Relaxed structures: Sn3P2Se6

In Sn3P2Se6, a fraction x of the Sn atoms was replaced by Pb. Every composition used one cell of 11 atoms with 3 of these sites, and the atoms and the lattice relaxed.

Sn3P2Se6 (P-3), relaxed in WC (GPAW):
{"group": "P-3", "cell": {"a": 7.194, "c": 6.474}, "sites": [["P", "2d", "1/3", "2/3", 0.1014], ["Se", "6g", 0.0888, 0.7274, 0.2732], ["Sn", "1a", 0, 0, 0], ["Sn", "2d", "1/3", "2/3", 0.6396]]}

Sn3P2Se6 (P-3), relaxed in TM (VASP):
{"group": "P-3", "cell": {"a": 7.14, "c": 6.613}, "sites": [["P", "2d", "1/3", "2/3", 0.1072], ["Se", "6g", 0.0988, 0.7402, 0.2791], ["Sn", "1a", 0, 0, 0], ["Sn", "2d", "1/3", "2/3", 0.6277]]}

Sn2PbP2Se6 (P-3), relaxed in PBEsol (VASP):
{"group": "P-3", "cell": {"a": 7.284, "c": 6.487}, "sites": [["P", "2d", "1/3", "2/3", 0.1061], ["Pb", "1a", 0, 0, 0], ["Se", "6g", 0.0891, 0.721, 0.2775], ["Sn", "2d", "1/3", "2/3", 0.6407]]}

Sn2PbP2Se6 (P-3), relaxed in WC (GPAW):
{"group": "P-3", "cell": {"a": 7.278, "c": 6.479}, "sites": [["P", "2d", "1/3", "2/3", 0.1058], ["Pb", "1a", 0, 0, 0], ["Se", "6g", 0.0886, 0.7211, 0.2777], ["Sn", "2d", "1/3", "2/3", 0.6427]]}

SnPb2P2Se6 (P3), relaxed in PBEsol (VASP):
{"group": "P3", "cell": {"a": 7.284, "c": 6.574}, "sites": [["P", "1b", "1/3", "2/3", 0.1095], ["P", "1c", "2/3", "1/3", 0.8891], ["Pb", "1a", 0, 0, 0.9989], ["Pb", "1c", "2/3", "1/3", 0.3515], ["Se", "3d", 0.0972, 0.7318, 0.2799], ["Se", "3d", 0.3674, 0.0889, 0.7233], ["Sn", "1b", "1/3", "2/3", 0.6417]]}

Pb3P2Se6 (P-3), relaxed in PBEsol (VASP):
{"group": "P-3", "cell": {"a": 7.284, "c": 6.655}, "sites": [["P", "2d", "1/3", "2/3", 0.1139], ["Pb", "1a", 0, 0, 0], ["Pb", "2d", "1/3", "2/3", 0.6502], ["Se", "6g", 0.0968, 0.732, 0.2788]]}

Pb3P2Se6 (P-3), relaxed in TM (VASP):
{"group": "P-3", "cell": {"a": 7.266, "c": 6.752}, "sites": [["P", "2d", "1/3", "2/3", 0.1172], ["Pb", "1a", 0, 0, 0], ["Pb", "2d", "1/3", "2/3", 0.6461], ["Se", "6g", 0.1026, 0.7391, 0.2814]]}
